Relaxed structures: CdIn7

In CdIn7, every In atom was replaced by Al, Zn or Ga. Each began in the structure of CdIn7, and the atoms and the lattice relaxed within its symmetry.

CdIn7 (Fm-3m), relaxed in GAM (VASP):
{"group": "Fm-3m", "cell": {"a": 9.528}, "sites": [["Cd", "4a", 0, 0, 0], ["In", "4b", 0, 0, 0.5], ["In", "24d", 0, 0.25, 0.25]]}

CdIn7 (Fm-3m), relaxed in BLYP (Quantum ESPRESSO):
{"group": "Fm-3m", "cell": {"a": 9.891}, "sites": [["Cd", "4a", 0, 0, 0], ["In", "4b", 0, 0, 0.5], ["In", "24d", 0, 0.25, 0.25]]}

CdIn7 (Fm-3m), relaxed in TPSS (VASP):
{"group": "Fm-3m", "cell": {"a": 9.365}, "sites": [["Cd", "4a", 0, 0, 0], ["In", "4b", 0, 0, 0.5], ["In", "24d", 0, 0.25, 0.25]]}

CdIn7 (Fm-3m), relaxed in HSE06 (VASP):
{"group": "Fm-3m", "cell": {"a": 9.433}, "sites": [["Cd", "4a", 0, 0, 0], ["In", "4b", 0, 0, 0.5], ["In", "24d", 0, 0.25, 0.25]]}

CdIn7 (Fm-3m), relaxed in LDA (SIESTA):
{"group": "Fm-3m", "cell": {"a": 9.163}, "sites": [["Cd", "4a", 0, 0, 0], ["In", "4b", 0, 0, 0.5], ["In", "24d", 0, 0.25, 0.25]]}

CdAl7 (Fm-3m), relaxed in PBEsol (VASP):
{"group": "Fm-3m", "cell": {"a": 8.159}, "sites": [["Al", "4b", 0, 0, 0.5], ["Al", "24d", 0, 0.25, 0.25], ["Cd", "4a", 0, 0, 0]]}

CdAl7 (Fm-3m), relaxed in GAM (VASP):
{"group": "Fm-3m", "cell": {"a": 8.05}, "sites": [["Al", "4b", 0, 0, 0.5], ["Al", "24d", 0, 0.25, 0.25], ["Cd", "4a", 0, 0, 0]]}

CdAl7 (Fm-3m), relaxed in BLYP (Quantum ESPRESSO):
{"group": "Fm-3m", "cell": {"a": 8.456}, "sites": [["Al", "4b", 0, 0, 0.5], ["Al", "24d", 0, 0.25, 0.25], ["Cd", "4a", 0, 0, 0]]}

CdAl7 (Fm-3m), relaxed in HSE06 (VASP):
{"group": "Fm-3m", "cell": {"a": 8.193}, "sites": [["Al", "4b", 0, 0, 0.5], ["Al", "24d", 0, 0.25, 0.25], ["Cd", "4a", 0, 0, 0]]}

CdAl7 (Fm-3m), relaxed in LDA (SIESTA):
{"group": "Fm-3m", "cell": {"a": 8.107}, "sites": [["Al", "4b", 0, 0, 0.5], ["Al", "24d", 0, 0.25, 0.25], ["Cd", "4a", 0, 0, 0]]}

CdZn7 (Fm-3m), unstable to distortion according to a learned potential, relaxed in PBEsol (VASP):
{"group": "Fm-3m", "cell": {"a": 7.866}, "sites": [["Cd", "4a", 0, 0, 0], ["Zn", "4b", 0, 0, 0.5], ["Zn", "24d", 0, 0.25, 0.25]]}

CdZn7 (Fm-3m), unstable to distortion according to a learned potential, relaxed in GAM (VASP):
{"group": "Fm-3m", "cell": {"a": 8.152}, "sites": [["Cd", "4a", 0, 0, 0], ["Zn", "4b", 0, 0, 0.5], ["Zn", "24d", 0, 0.25, 0.25]]}

CdZn7 (Fm-3m), unstable to distortion according to a learned potential, relaxed in BLYP (Quantum ESPRESSO):
{"group": "Fm-3m", "cell": {"a": 8.285}, "sites": [["Cd", "4a", 0, 0, 0], ["Zn", "4b", 0, 0, 0.5], ["Zn", "24d", 0, 0.25, 0.25]]}

CdZn7 (Fm-3m), unstable to distortion according to a learned potential, relaxed in HSE06 (VASP):
{"group": "Fm-3m", "cell": {"a": 8.03}, "sites": [["Cd", "4a", 0, 0, 0], ["Zn", "4b", 0, 0, 0.5], ["Zn", "24d", 0, 0.25, 0.25]]}

CdZn7 (Fm-3m), unstable to distortion according to a learned potential, relaxed in LDA (SIESTA):
{"group": "Fm-3m", "cell": {"a": 7.661}, "sites": [["Cd", "4a", 0, 0, 0], ["Zn", "4b", 0, 0, 0.5], ["Zn", "24d", 0, 0.25, 0.25]]}

CdGa7 (Fm-3m), unstable to distortion according to a learned potential, relaxed in PBEsol (VASP):
{"group": "Fm-3m", "cell": {"a": 8.357}, "sites": [["Cd", "4a", 0, 0, 0], ["Ga", "4b", 0, 0, 0.5], ["Ga", "24d", 0, 0.25, 0.25]]}

CdGa7 (Fm-3m), unstable to distortion according to a learned potential, relaxed in GAM (VASP):
{"group": "Fm-3m", "cell": {"a": 8.44}, "sites": [["Cd", "4a", 0, 0, 0], ["Ga", "4b", 0, 0, 0.5], ["Ga", "24d", 0, 0.25, 0.25]]}

CdGa7 (Fm-3m), unstable to distortion according to a learned potential, relaxed in BLYP (Quantum ESPRESSO):
{"group": "Fm-3m", "cell": {"a": 8.894}, "sites": [["Cd", "4a", 0, 0, 0], ["Ga", "4b", 0, 0, 0.5], ["Ga", "24d", 0, 0.25, 0.25]]}

CdGa7 (Fm-3m), unstable to distortion according to a learned potential, relaxed in TPSS (VASP):
{"group": "Fm-3m", "cell": {"a": 8.411}, "sites": [["Cd", "4a", 0, 0, 0], ["Ga", "4b", 0, 0, 0.5], ["Ga", "24d", 0, 0.25, 0.25]]}

CdGa7 (Fm-3m), unstable to distortion according to a learned potential, relaxed in HSE06 (VASP):
{"group": "Fm-3m", "cell": {"a": 8.491}, "sites": [["Cd", "4a", 0, 0, 0], ["Ga", "4b", 0, 0, 0.5], ["Ga", "24d", 0, 0.25, 0.25]]}

CdGa7 (Fm-3m), unstable to distortion according to a learned potential, relaxed in LDA (SIESTA):
{"group": "Fm-3m", "cell": {"a": 8.292}, "sites": [["Cd", "4a", 0, 0, 0], ["Ga", "4b", 0, 0, 0.5], ["Ga", "24d", 0, 0.25, 0.25]]}
